Relaxed structures: MgCdS2

Films of MgCdS2 with (11-20) faces were cut to different thicknesses. Each has the bulk's composition, and bare surfaces. Indices refer to the conventional cell of the ordered crystal (R-3m). On the cubic axes of the simpler crystal in which Mg and Cd aren't told apart, (11-20) is of the type {110}. The in-plane lattice was held at the bulk's, and all atoms relaxed.

The (11-20) surface of MgCdS2 (R-3m), 3.8 Å film, relaxed in r2SCAN (VASP):
8
Lattice="6.5401 0.0027 0 -2.1775 6.1589 0 0 0 14.9003" pbc="T T F"
S 0.977 1.581 6.366
S 3.386 4.581 6.366
Cd 3.27 0.001 6.959
Mg -1.089 3.079 7.032
Mg 0 0 7.868
Cd 2.181 3.081 7.942
S 4.475 1.501 8.534
S -0.112 4.66 8.534

The (11-20) surface of MgCdS2 (R-3m), 3.8 Å film, relaxed in PBE (VASP):
8
Lattice="6.5786 0.0003 0 -2.1925 6.2013 0 0 0 14.9003" pbc="T T F"
S 0.965 1.594 6.342
S 3.421 4.608 6.342
Cd 3.289 0 6.999
Mg -1.096 3.101 7.04
Mg 0 0 7.86
Cd 2.193 3.101 7.902
S 4.517 1.507 8.559
S -0.131 4.695 8.559

The (11-20) surface of MgCdS2 (R-3m), 7.6 Å film, relaxed in r2SCAN (VASP):
16
Lattice="6.5401 0.0027 0 -2.1775 6.1589 0 0 0 18.7009" pbc="T T F"
S 1.016 1.524 6.423
S 3.346 4.638 6.423
Cd 3.27 0.001 6.741
Mg -1.089 3.079 6.894
Mg 0 0 8.112
Cd 2.181 3.081 8.094
S 4.447 1.518 8.444
S -0.084 4.643 8.444
S 1.004 1.564 10.257
S 3.358 4.598 10.257
Cd 3.27 0.001 10.607
Mg -1.089 3.079 10.589
Mg 0 0 11.807
Cd 2.181 3.081 11.96
S 4.435 1.558 12.278
S -0.072 4.603 12.278

The (11-20) surface of MgCdS2 (R-3m), 7.6 Å film, relaxed in PBE (VASP):
16
Lattice="6.5786 0.0003 0 -2.1925 6.2013 0 0 0 18.7009" pbc="T T F"
S 1.012 1.53 6.389
S 3.374 4.671 6.389
Cd 3.289 0 6.733
Mg -1.096 3.101 6.89
Cd 2.193 3.101 8.041
Mg 0 0 8.089
S 4.475 1.523 8.441
S -0.089 4.679 8.441
S 1.008 1.578 10.26
S 3.379 4.624 10.26
Mg -1.096 3.101 10.612
Cd 3.289 0 10.66
Mg 0 0 11.811
Cd 2.193 3.101 11.968
S 4.471 1.571 12.312
S -0.084 4.631 12.312

The (11-20) surface of MgCdS2 (R-3m), 11.4 Å film, relaxed in r2SCAN (VASP):
24
Lattice="6.5401 0.0027 0 -2.1775 6.1589 0 0 0 22.5015" pbc="T T F"
S 1.035 1.51 6.465
S 3.328 4.652 6.465
Cd 3.27 0.001 6.713
Mg -1.089 3.079 6.865
Mg 0 0 8.207
Cd 2.181 3.081 8.176
S 4.452 1.536 8.441
S -0.089 4.625 8.441
S 1.013 1.523 10.27
S 3.35 4.639 10.27
Mg -1.089 3.079 10.443
Cd 3.27 0.001 10.452
Cd 2.181 3.081 12.05
Mg 0 0 12.058
S 4.438 1.559 12.231
S -0.076 4.602 12.231
S 0.999 1.546 14.06
S 3.363 4.616 14.06
Cd 3.27 0.001 14.326
Mg -1.089 3.079 14.295
Mg 0 0 15.636
Cd 2.181 3.081 15.789
S 4.416 1.572 16.036
S -0.054 4.589 16.036

The (11-20) surface of MgCdS2 (R-3m), 11.4 Å film, relaxed in PBE (VASP):
24
Lattice="6.5786 0.0003 0 -2.1925 6.2013 0 0 0 22.5015" pbc="T T F"
S 1.033 1.515 6.423
S 3.353 4.686 6.423
Cd 3.289 0 6.683
Mg -1.096 3.101 6.845
Cd 2.193 3.101 8.118
Mg 0 0 8.175
S 4.478 1.542 8.422
S -0.092 4.66 8.422
S 1.015 1.531 10.259
S 3.371 4.671 10.259
Mg -1.096 3.101 10.45
Cd 3.289 0 10.469
Cd 2.193 3.101 12.033
Mg 0 0 12.052
S 4.467 1.57 12.242
S -0.081 4.632 12.242
S 1.004 1.559 14.08
S 3.382 4.642 14.08
Mg -1.096 3.101 14.327
Cd 3.289 0 14.384
Mg 0 0 15.657
Cd 2.193 3.101 15.819
S 4.449 1.586 16.079
S -0.063 4.616 16.079

The (11-20) surface of MgCdS2 (R-3m), 15.2 Å film, relaxed in r2SCAN (VASP):
32
Lattice="6.5401 0.0027 0 -2.1775 6.1589 0 0 0 26.3022" pbc="T T F"
S 1.042 1.507 6.486
S 3.321 4.654 6.486
Cd 3.27 0.001 6.713
Mg -1.089 3.079 6.865
Mg 0 0 8.239
Cd 2.181 3.081 8.21
S 4.457 1.54 8.447
S -0.095 4.622 8.447
S 1.024 1.519 10.291
S 3.339 4.642 10.291
Cd 3.27 0.001 10.427
Mg -1.089 3.079 10.415
Mg 0 0 12.129
Cd 2.181 3.081 12.123
S 4.445 1.567 12.23
S -0.082 4.595 12.23
S 1.006 1.515 14.072
S 3.356 4.646 14.072
Cd 3.27 0.001 14.179
Mg -1.089 3.079 14.173
Mg 0 0 15.887
Cd 2.181 3.081 15.875
S 4.427 1.563 16.011
S -0.065 4.599 16.011
S 0.994 1.542 17.855
S 3.369 4.619 17.855
Cd 3.27 0.001 18.092
Mg -1.089 3.079 18.063
Mg 0 0 19.438
Cd 2.181 3.081 19.589
S 4.41 1.575 19.816
S -0.047 4.587 19.816

The (11-20) surface of MgCdS2 (R-3m), 15.2 Å film, relaxed in PBE (VASP):
32
Lattice="6.5786 0.0003 0 -2.1925 6.2013 0 0 0 26.3022" pbc="T T F"
S 1.042 1.513 6.439
S 3.344 4.688 6.439
Cd 3.289 0 6.673
Mg -1.096 3.101 6.834
Mg 0 0 8.201
Cd 2.193 3.101 8.154
S 4.486 1.546 8.419
S -0.099 4.656 8.419
S 1.028 1.528 10.272
S 3.358 4.674 10.272
Cd 3.289 0 10.427
Mg -1.096 3.101 10.405
Mg 0 0 12.113
Cd 2.193 3.101 12.104
S 4.474 1.577 12.227
S -0.088 4.624 12.227
S 1.008 1.524 14.075
S 3.378 4.678 14.075
Cd 3.289 0 14.198
Mg -1.096 3.101 14.189
Mg 0 0 15.897
Cd 2.193 3.101 15.875
S 4.454 1.573 16.031
S -0.068 4.628 16.031
S 0.997 1.555 17.883
S 3.389 4.647 17.883
Cd 3.289 0 18.148
Mg -1.096 3.101 18.102
Mg 0 0 19.468
Cd 2.193 3.101 19.629
S 4.44 1.588 19.863
S -0.054 4.614 19.863
